Relaxed structures: GdNbO4

The amount of H in GdNbO4 was varied, by putting it in place of one O atom (4-fold site) in cells of 48, 24 and 12 atoms. In each cell the atoms and the lattice relaxed.

H substituting for O (4-fold site) in GdNbO4 (C2/c), 3.12% H, spin-polarized, relaxed in PBEsol:
48
Lattice="-0.3711 0.0041 -7.6854 -6.8477 -5.5128 3.815 -6.8546 5.5176 3.8093" pbc="T T T"
O -4.534 0.343 -4.972
Gd -2.87 -1.438 -4.81
O -1.206 0.332 -4.628
O -6.699 2.301 -3.26
O -6.254 -0.335 -3.062
Gd -8.073 -4.07 -2.899
Nb -8.09 1.112 -2.916
Gd -4.56 1.438 -2.891
O -2.89 -0.354 -2.719
O -5.956 -3.169 -2.566
O -9.452 2.332 -2.586
O -8.341 -2.323 -1.418
O -4.816 3.213 -1.326
O -0.818 0.344 -1.145
O -7.94 0.356 -1.112
Gd -6.273 -1.436 -0.967
Nb -9.733 -1.101 -1.021
Nb -2.694 -1.141 -0.974
Nb -6.209 4.385 -0.995
O -11.537 0.354 -0.858
O -4.555 0.352 -0.805
O -4.094 -2.31 -0.659
O -7.593 3.214 -0.639
O -11.101 -2.267 -0.52
O -9.946 2.231 0.544
O -6.472 -3.207 0.591
O -2.979 2.322 0.607
H -9.526 -0.361 0.722
O -2.519 -0.339 0.783
Nb -7.874 -4.372 0.934
Nb -4.348 1.109 0.948
Nb -11.431 1.181 0.887
Gd -7.802 1.467 0.944
O -13.225 -0.31 1.073
O -6.179 -0.336 1.115
O -9.259 -3.193 1.275
O -5.717 2.32 1.311
O -4.623 -2.32 2.543
O -8.14 3.224 2.487
O -11.096 0.35 2.582
Gd -9.538 -1.462 2.875
Nb -6.024 -1.136 2.87
Gd -5.992 4.092 2.864
O -7.872 0.338 2.98
O -7.415 -2.314 3.188
O -12.806 -0.337 4.548
Gd -11.19 1.445 4.727
O -9.503 -0.31 4.881

H substituting for O (4-fold site) in GdNbO4 (C2/c), 3.12% H, spin-polarized, relaxed in r2SCAN:
48
Lattice="-0.3541 0.0117 -7.6851 -6.9449 -5.5599 3.8401 -6.9499 5.5547 3.8235" pbc="T T T"
O -4.554 0.359 -4.985
Gd -2.894 -1.432 -4.803
O -1.233 0.345 -4.593
O -6.778 2.315 -3.228
O -6.303 -0.347 -3.073
Gd -8.169 -4.096 -2.86
Nb -8.19 1.145 -2.897
Gd -4.615 1.442 -2.878
O -2.96 -0.371 -2.686
O -6.021 -3.195 -2.559
O -9.563 2.356 -2.579
O -8.413 -2.346 -1.392
O -4.869 3.243 -1.303
O -0.791 0.362 -1.173
O -8.008 0.377 -1.116
Gd -6.364 -1.442 -0.955
Nb -2.732 -1.178 -0.966
Nb -9.875 -1.137 -0.986
Nb -6.287 4.385 -0.981
O -11.71 0.359 -0.811
O -4.643 0.371 -0.765
O -4.149 -2.323 -0.649
O -7.693 3.245 -0.617
O -11.262 -2.286 -0.464
O -6.542 -3.241 0.617
O -10.076 2.244 0.562
O -3.023 2.346 0.632
H -9.552 -0.425 0.742
O -2.529 -0.342 0.763
Nb -11.575 1.215 0.909
Nb -7.974 -4.367 0.964
Nb -4.407 1.15 0.961
Gd -7.911 1.469 0.962
O -13.417 -0.323 1.138
O -6.294 -0.356 1.152
O -9.388 -3.236 1.32
O -5.805 2.325 1.327
O -8.25 3.255 2.506
O -4.684 -2.338 2.559
O -11.207 0.362 2.576
Gd -9.664 -1.464 2.913
Nb -6.107 -1.18 2.88
Gd -6.08 4.123 2.882
O -8.004 0.357 3.013
O -7.521 -2.33 3.198
O -12.933 -0.365 4.559
Gd -11.335 1.438 4.751
O -9.621 -0.309 4.916

H substituting for O (4-fold site) in GdNbO4 (C2/c), 3.12% H, spin-polarized, relaxed in HSE06:
48
Lattice="-0.3663 0.0137 -7.6882 -6.9187 -5.5645 3.8309 -6.9241 5.5579 3.8115" pbc="T T T"
O -4.559 0.363 -4.999
Gd -2.897 -1.434 -4.809
O -1.232 0.345 -4.592
O -6.776 2.302 -3.243
O -6.295 -0.347 -3.088
Gd -8.151 -4.09 -2.868
Nb -8.173 1.132 -2.911
Gd -4.609 1.451 -2.888
O -2.956 -0.373 -2.69
O -5.993 -3.211 -2.566
O -9.531 2.34 -2.589
O -8.385 -2.34 -1.412
O -4.868 3.262 -1.314
O -0.794 0.366 -1.18
O -7.995 0.378 -1.133
Gd -6.348 -1.445 -0.968
Nb -2.728 -1.162 -0.971
Nb -9.853 -1.132 -1.014
Nb -6.273 4.399 -0.991
O -11.68 0.358 -0.828
O -4.624 0.379 -0.769
O -4.127 -2.305 -0.646
O -7.665 3.262 -0.625
O -11.229 -2.273 -0.474
O -10.06 2.227 0.54
O -6.53 -3.262 0.601
O -3.022 2.335 0.627
H -9.515 -0.441 0.725
O -2.523 -0.34 0.757
Nb -11.545 1.198 0.89
Gd -7.891 1.475 0.948
Nb -7.949 -4.38 0.952
Nb -4.394 1.142 0.954
O -6.275 -0.357 1.14
O -13.373 -0.324 1.121
O -9.35 -3.255 1.313
O -5.779 2.312 1.321
O -4.679 -2.319 2.543
O -11.168 0.362 2.55
O -8.236 3.274 2.488
Gd -9.631 -1.47 2.901
Nb -6.087 -1.163 2.868
Gd -6.06 4.121 2.875
O -7.969 0.36 3.002
O -7.483 -2.315 3.189
O -12.888 -0.369 4.534
Gd -11.293 1.442 4.734
O -9.578 -0.309 4.894

H substituting for O (4-fold site) in GdNbO4 (C2/c), 6.25% H, spin-polarized, relaxed in PBEsol:
24
Lattice="0.1955 -5.5172 3.8522 0.1853 5.5116 3.8445 -7.0254 0.0067 -0.0401" pbc="T T T"
H -2.516 -0.353 0.761
Nb -4.385 1.144 0.923
O -6.144 -0.309 1.105
O -1.117 3.206 2.436
O -4.616 -2.314 2.538
O -4.049 0.341 2.634
Gd -2.489 -1.479 2.916
Nb -6.014 -1.13 2.861
Gd -6.06 4.083 2.883
O -0.819 0.312 3.022
O -0.36 -2.321 3.234
O -3.889 3.235 3.311
O -2.729 -3.284 4.422
O -6.314 2.292 4.422
O -5.812 -0.336 4.599
Gd -0.592 -4.051 4.846
Nb -0.684 1.098 4.812
Gd -4.162 1.444 4.77
O -2.465 -0.322 4.921
O -5.536 -3.164 5.147
O -2.029 2.334 5.135
O -0.512 0.347 6.608
Nb -2.324 -1.105 6.71
O -4.118 0.342 6.864

H substituting for O (4-fold site) in GdNbO4 (C2/c), 6.25% H, spin-polarized, relaxed in r2SCAN:
24
Lattice="0.188 -5.566 3.8665 0.1786 5.5439 3.8353 -7.1128 0.0062 -0.0229" pbc="T T T"
H -2.448 -0.412 0.764
Nb -4.447 1.177 0.923
O -6.249 -0.321 1.142
O -1.115 3.226 2.434
O -4.677 -2.331 2.566
O -4.076 0.349 2.607
Gd -2.525 -1.482 2.936
Nb -6.099 -1.175 2.873
Gd -6.164 4.107 2.889
O -0.855 0.321 3.044
O -0.38 -2.336 3.234
O -3.974 3.254 3.333
O -2.787 -3.314 4.442
O -6.4 2.29 4.454
O -5.86 -0.366 4.588
Nb -0.71 1.126 4.817
Gd -4.225 1.434 4.775
Gd -0.627 -4.081 4.873
O -2.504 -0.33 4.937
O -2.074 2.33 5.144
O -5.624 -3.207 5.166
O -0.507 0.358 6.585
Nb -2.408 -1.142 6.728
O -4.219 0.337 6.893

H substituting for O (4-fold site) in GdNbO4 (C2/c), 6.25% H, spin-polarized, relaxed in HSE06:
24
Lattice="0.1953 -5.572 3.8708 0.178 5.5473 3.8362 -7.0907 0.0113 -0.03" pbc="T T T"
H -2.423 -0.425 0.758
Nb -4.441 1.17 0.922
O -6.229 -0.316 1.138
O -1.107 3.238 2.424
O -4.672 -2.31 2.56
O -4.062 0.353 2.595
Gd -2.517 -1.486 2.94
Nb -6.082 -1.158 2.87
Gd -6.145 4.111 2.886
O -0.843 0.32 3.046
O -0.369 -2.324 3.24
O -3.955 3.274 3.349
O -2.785 -3.327 4.446
O -6.387 2.275 4.447
O -5.835 -0.366 4.579
Nb -0.708 1.114 4.821
Gd -4.209 1.445 4.775
Gd -0.622 -4.078 4.88
O -2.484 -0.325 4.93
O -5.589 -3.22 5.167
O -2.055 2.314 5.154
O -0.503 0.359 6.58
Nb -2.392 -1.139 6.718
O -4.195 0.341 6.901

H substituting for O (4-fold site) in GdNbO4 (C2/c), 12.5% H, spin-polarized, relaxed in PBEsol:
12
Lattice="3.2949 -0.0116 -3.856 -3.6826 0.0131 -3.9047 -3.5082 5.5183 -0.0248" pbc="T T T"
Gd -1.176 1.481 -6.777
O -3.022 5.224 -6.684
O -1.504 3.194 -5.292
Nb -2.885 4.431 -4.881
O -1.158 0.318 -4.723
O -4.227 3.236 -4.419
O 0.357 2.204 -3.299
H -2.762 5.187 -3.119
Nb -1.1 1.092 -2.915
O -2.378 2.388 -2.558
O -0.801 0.335 -1.14
Gd -2.719 4.03 -0.906

H substituting for O (4-fold site) in GdNbO4 (C2/c), 12.5% H, spin-polarized, relaxed in r2SCAN:
12
Lattice="3.3585 0.0105 -3.866 -3.7242 0.0294 -3.8898 -3.5561 5.5543 -0.0397" pbc="T T T"
Gd -1.179 1.531 -6.768
O -3.028 5.299 -6.684
O -1.478 3.237 -5.285
Nb -2.947 4.458 -4.887
O -1.199 0.352 -4.709
O -4.303 3.278 -4.413
O 0.37 2.233 -3.283
H -2.689 5.195 -3.152
Nb -1.111 1.147 -2.925
O -2.413 2.403 -2.571
O -0.783 0.368 -1.188
Gd -2.772 4.064 -0.908

H substituting for O (4-fold site) in GdNbO4 (C2/c), 12.5% H, spin-polarized, relaxed in HSE06:
12
Lattice="3.3503 0.0117 -3.868 -3.7207 0.0395 -3.8967 -3.5572 5.5627 -0.0498" pbc="T T T"
Gd -1.19 1.557 -6.772
O -3.041 5.319 -6.708
O -1.481 3.257 -5.292
Nb -2.963 4.477 -4.917
O -1.202 0.365 -4.707
O -4.303 3.31 -4.41
O 0.354 2.224 -3.282
H -2.643 5.18 -3.173
Nb -1.122 1.15 -2.931
O -2.407 2.397 -2.569
O -0.788 0.374 -1.214
Gd -2.779 4.072 -0.914
